Relaxed structures: LaRhNiSnSb

One point defect at a time was put into LaRhNiSnSb: Rh-on-Sn antisite; Rh-on-Sb antisite. The perfect cell has 30 atoms. Its lattice was held, and the atoms relaxed.

A neutral Rh-on-Sn antisite in LaRhNiSnSb (P4/nmm), 30-atom cell, relaxed in r2SCAN:
{"group": "C222", "cell": {"a": 6.277, "b": 18.831, "c": 10.494}, "sites": [["La", "4k", 0.25, 0.25, 0.2509], ["La", "8l", 0.2486, 0.0822, 0.7494], ["Ni", "4k", 0.25, 0.25, 0.6216], ["Ni", "8l", 0.2483, 0.0801, 0.3738], ["Rh", "2a", 0, 0, 0], ["Rh", "2b", 0, 0.5, 0], ["Rh", "2d", 0, 0, 0.5], ["Rh", "4g", 0, 0.1671, 0], ["Rh", "4g", 0, 0.3326, 0], ["Sb", "4k", 0.25, 0.25, 0.8587], ["Sb", "8l", 0.2486, 0.416, 0.1377], ["Sn", "2c", 0, 0.5, 0.5], ["Sn", "4h", 0, 0.1603, 0.5], ["Sn", "4h", 0, 0.3328, 0.5]]}

A neutral Rh-on-Sn antisite in LaRhNiSnSb (P4/nmm), 30-atom cell, relaxed in PBEsol:
{"group": "C222", "cell": {"a": 6.216, "b": 18.648, "c": 10.417}, "sites": [["La", "4k", 0.25, 0.25, 0.2509], ["La", "8l", 0.2483, 0.082, 0.7494], ["Ni", "4k", 0.25, 0.25, 0.6213], ["Ni", "8l", 0.2482, 0.0801, 0.3736], ["Rh", "2a", 0, 0, 0], ["Rh", "2b", 0, 0.5, 0], ["Rh", "2d", 0, 0, 0.5], ["Rh", "4g", 0, 0.1673, 0], ["Rh", "4g", 0, 0.3324, 0], ["Sb", "4k", 0.25, 0.25, 0.8575], ["Sb", "8l", 0.2486, 0.4159, 0.1385], ["Sn", "2c", 0, 0.5, 0.5], ["Sn", "4h", 0, 0.1604, 0.5], ["Sn", "4h", 0, 0.3331, 0.5]]}

A neutral Rh-on-Sb antisite in LaRhNiSnSb (P4/nmm), 30-atom cell, relaxed in r2SCAN:
{"group": "Cmm2", "cell": {"a": 6.277, "b": 18.831, "c": 10.494}, "sites": [["La", "2a", 0, 0, 0.2501], ["La", "2b", 0, 0.5, 0.764], ["La", "4e", 0, 0.1576, 0.7605], ["La", "4e", 0, 0.3326, 0.2464], ["Ni", "2a", 0, 0, 0.6212], ["Ni", "2b", 0, 0.5, 0.3687], ["Ni", "4e", 0, 0.1674, 0.3746], ["Ni", "4e", 0, 0.3354, 0.6298], ["Rh", "2a", 0, 0, 0.8448], ["Rh", "4c", 0.25, 0.25, 0.0026], ["Rh", "8f", 0.2385, 0.0799, 0.996], ["Sb", "2b", 0, 0.5, 0.1319], ["Sb", "4e", 0, 0.1655, 0.1375], ["Sb", "4e", 0, 0.3329, 0.868], ["Sn", "4c", 0.25, 0.25, 0.5051], ["Sn", "8f", 0.2474, 0.4164, 0.4966]]}

A neutral Rh-on-Sb antisite in LaRhNiSnSb (P4/nmm), 30-atom cell, relaxed in PBEsol:
{"group": "Cmm2", "cell": {"a": 6.216, "b": 18.648, "c": 10.417}, "sites": [["La", "2a", 0, 0, 0.2506], ["La", "2b", 0, 0.5, 0.7634], ["La", "4e", 0, 0.1579, 0.7605], ["La", "4e", 0, 0.3325, 0.2465], ["Ni", "2a", 0, 0, 0.6204], ["Ni", "2b", 0, 0.5, 0.3687], ["Ni", "4e", 0, 0.1678, 0.3746], ["Ni", "4e", 0, 0.3355, 0.6304], ["Rh", "2a", 0, 0, 0.8437], ["Rh", "4c", 0.25, 0.25, 0.0031], ["Rh", "8f", 0.2373, 0.0795, 0.9953], ["Sb", "2b", 0, 0.5, 0.133], ["Sb", "4e", 0, 0.1652, 0.1385], ["Sb", "4e", 0, 0.333, 0.8677], ["Sn", "4c", 0.25, 0.25, 0.5056], ["Sn", "8f", 0.2474, 0.4163, 0.4964]]}
